Relaxed structures: TaRh2

In TaRh2, every Rh atom was replaced by Cu, Ru or Au. Each began in the structure of TaRh2, and the atoms and the lattice relaxed within its symmetry.

TaRh2 (P63/mmc), relaxed in optPBE-vdW (VASP):
{"group": "P6_3/mmc", "cell": {"a": 4.436, "c": 5.477}, "sites": [["Rh", "2a", 0, 0, 0], ["Rh", "2d", "1/3", "2/3", 0.75], ["Ta", "2c", "1/3", "2/3", 0.25]]}

TaRh2 (P63/mmc), relaxed in r2SCAN+SOC (our DFT code):
{"group": "P6_3/mmc", "cell": {"a": 4.39, "c": 5.425}, "sites": [["Rh", "2a", 0, 0, 0], ["Rh", "2d", "1/3", "2/3", 0.75], ["Ta", "2c", "1/3", "2/3", 0.25]]}

TaRh2 (P63/mmc), relaxed in HSE06 (our DFT code):
{"group": "P6_3/mmc", "cell": {"a": 4.37, "c": 5.426}, "sites": [["Rh", "2a", 0, 0, 0], ["Rh", "2d", "1/3", "2/3", 0.75], ["Ta", "2c", "1/3", "2/3", 0.25]]}

TaRh2 (P63/mmc), relaxed in HISS+SOC (our DFT code):
{"group": "P6_3/mmc", "cell": {"a": 4.356, "c": 5.411}, "sites": [["Rh", "2a", 0, 0, 0], ["Rh", "2d", "1/3", "2/3", 0.75], ["Ta", "2c", "1/3", "2/3", 0.25]]}

TaCu2 (P63/mmc), unstable to distortion according to a learned potential, relaxed in PBEsol (our DFT code):
{"group": "P6_3/mmc", "cell": {"a": 4.278, "c": 5.162}, "sites": [["Cu", "2a", 0, 0, 0], ["Cu", "2d", "1/3", "2/3", 0.75], ["Ta", "2c", "1/3", "2/3", 0.25]]}

TaCu2 (P63/mmc), unstable to distortion according to a learned potential, relaxed in optPBE-vdW (VASP):
{"group": "P6_3/mmc", "cell": {"a": 4.35, "c": 5.254}, "sites": [["Cu", "2a", 0, 0, 0], ["Cu", "2d", "1/3", "2/3", 0.75], ["Ta", "2c", "1/3", "2/3", 0.25]]}

TaCu2 (P63/mmc), unstable to distortion according to a learned potential, relaxed in r2SCAN+SOC (our DFT code):
{"group": "P6_3/mmc", "cell": {"a": 4.296, "c": 5.174}, "sites": [["Cu", "2a", 0, 0, 0], ["Cu", "2d", "1/3", "2/3", 0.75], ["Ta", "2c", "1/3", "2/3", 0.25]]}

TaCu2 (P63/mmc), unstable to distortion according to a learned potential, relaxed in HSE06 (our DFT code):
{"group": "P6_3/mmc", "cell": {"a": 4.312, "c": 5.215}, "sites": [["Cu", "2a", 0, 0, 0], ["Cu", "2d", "1/3", "2/3", 0.75], ["Ta", "2c", "1/3", "2/3", 0.25]]}

TaCu2 (P63/mmc), unstable to distortion according to a learned potential, relaxed in HISS+SOC (our DFT code):
{"group": "P6_3/mmc", "cell": {"a": 4.303, "c": 5.193}, "sites": [["Cu", "2a", 0, 0, 0], ["Cu", "2d", "1/3", "2/3", 0.75], ["Ta", "2c", "1/3", "2/3", 0.25]]}

TaRu2 (P63/mmc), unstable to distortion according to a learned potential, relaxed in PBEsol (our DFT code):
{"group": "P6_3/mmc", "cell": {"a": 4.36, "c": 5.387}, "sites": [["Ru", "2a", 0, 0, 0], ["Ru", "2d", "1/3", "2/3", 0.75], ["Ta", "2c", "1/3", "2/3", 0.25]]}

TaRu2 (P63/mmc), unstable to distortion according to a learned potential, relaxed in optPBE-vdW (VASP):
{"group": "P6_3/mmc", "cell": {"a": 4.421, "c": 5.465}, "sites": [["Ru", "2a", 0, 0, 0], ["Ru", "2d", "1/3", "2/3", 0.75], ["Ta", "2c", "1/3", "2/3", 0.25]]}

TaRu2 (P63/mmc), unstable to distortion according to a learned potential, relaxed in r2SCAN+SOC (our DFT code):
{"group": "P6_3/mmc", "cell": {"a": 4.378, "c": 5.412}, "sites": [["Ru", "2a", 0, 0, 0], ["Ru", "2d", "1/3", "2/3", 0.75], ["Ta", "2c", "1/3", "2/3", 0.25]]}

TaRu2 (P63/mmc), unstable to distortion according to a learned potential, relaxed in HSE06 (our DFT code):
{"group": "P6_3/mmc", "cell": {"a": 4.358, "c": 5.399}, "sites": [["Ru", "2a", 0, 0, 0], ["Ru", "2d", "1/3", "2/3", 0.75], ["Ta", "2c", "1/3", "2/3", 0.25]]}

TaRu2 (P63/mmc), unstable to distortion according to a learned potential, relaxed in HISS+SOC (our DFT code):
{"group": "P6_3/mmc", "cell": {"a": 4.348, "c": 5.378}, "sites": [["Ru", "2a", 0, 0, 0], ["Ru", "2d", "1/3", "2/3", 0.75], ["Ta", "2c", "1/3", "2/3", 0.25]]}

TaAu2 (P63/mmc), unstable to distortion according to a learned potential, relaxed in PBEsol (our DFT code):
{"group": "P6_3/mmc", "cell": {"a": 4.617, "c": 5.605}, "sites": [["Au", "2a", 0, 0, 0], ["Au", "2d", "1/3", "2/3", 0.75], ["Ta", "2c", "1/3", "2/3", 0.25]]}

TaAu2 (P63/mmc), unstable to distortion according to a learned potential, relaxed in optPBE-vdW (VASP):
{"group": "P6_3/mmc", "cell": {"a": 4.691, "c": 5.709}, "sites": [["Au", "2a", 0, 0, 0], ["Au", "2d", "1/3", "2/3", 0.75], ["Ta", "2c", "1/3", "2/3", 0.25]]}

TaAu2 (P63/mmc), unstable to distortion according to a learned potential, relaxed in r2SCAN+SOC (our DFT code):
{"group": "P6_3/mmc", "cell": {"a": 4.647, "c": 5.599}, "sites": [["Au", "2a", 0, 0, 0], ["Au", "2d", "1/3", "2/3", 0.75], ["Ta", "2c", "1/3", "2/3", 0.25]]}

TaAu2 (P63/mmc), unstable to distortion according to a learned potential, relaxed in HSE06 (our DFT code):
{"group": "P6_3/mmc", "cell": {"a": 4.643, "c": 5.629}, "sites": [["Au", "2a", 0, 0, 0], ["Au", "2d", "1/3", "2/3", 0.75], ["Ta", "2c", "1/3", "2/3", 0.25]]}

TaAu2 (P63/mmc), unstable to distortion according to a learned potential, relaxed in HISS+SOC (our DFT code):
{"group": "P6_3/mmc", "cell": {"a": 4.634, "c": 5.576}, "sites": [["Au", "2a", 0, 0, 0], ["Au", "2d", "1/3", "2/3", 0.75], ["Ta", "2c", "1/3", "2/3", 0.25]]}

TaAu2 (P63/mmc), held on the lattice of TaRh2, relaxed in r2SCAN (our DFT code):
{"group": "P6_3/mmc", "cell": {"a": 4.392, "c": 5.424}, "sites": [["Au", "2a", 0, 0, 0], ["Au", "2d", "1/3", "2/3", 0.75], ["Ta", "2c", "1/3", "2/3", 0.25]]}

TaAu2 (P63/mmc), held on the lattice of TaRh2, relaxed in PBEsol (our DFT code):
{"group": "P6_3/mmc", "cell": {"a": 4.374, "c": 5.395}, "sites": [["Au", "2a", 0, 0, 0], ["Au", "2d", "1/3", "2/3", 0.75], ["Ta", "2c", "1/3", "2/3", 0.25]]}

TaAu2 (P63/mmc), held on the lattice of TaRh2, relaxed in optPBE-vdW (VASP):
{"group": "P6_3/mmc", "cell": {"a": 4.436, "c": 5.477}, "sites": [["Au", "2a", 0, 0, 0], ["Au", "2d", "1/3", "2/3", 0.75], ["Ta", "2c", "1/3", "2/3", 0.25]]}

TaAu2 (P63/mmc), held on the lattice of TaRh2, relaxed in r2SCAN+SOC (our DFT code):
{"group": "P6_3/mmc", "cell": {"a": 4.39, "c": 5.425}, "sites": [["Au", "2a", 0, 0, 0], ["Au", "2d", "1/3", "2/3", 0.75], ["Ta", "2c", "1/3", "2/3", 0.25]]}

TaAu2 (P63/mmc), held on the lattice of TaRh2, relaxed in HSE06 (our DFT code):
{"group": "P6_3/mmc", "cell": {"a": 4.37, "c": 5.426}, "sites": [["Au", "2a", 0, 0, 0], ["Au", "2d", "1/3", "2/3", 0.75], ["Ta", "2c", "1/3", "2/3", 0.25]]}

TaAu2 (P63/mmc), held on the lattice of TaRh2, relaxed in HISS+SOC (our DFT code):
{"group": "P6_3/mmc", "cell": {"a": 4.356, "c": 5.411}, "sites": [["Au", "2a", 0, 0, 0], ["Au", "2d", "1/3", "2/3", 0.75], ["Ta", "2c", "1/3", "2/3", 0.25]]}
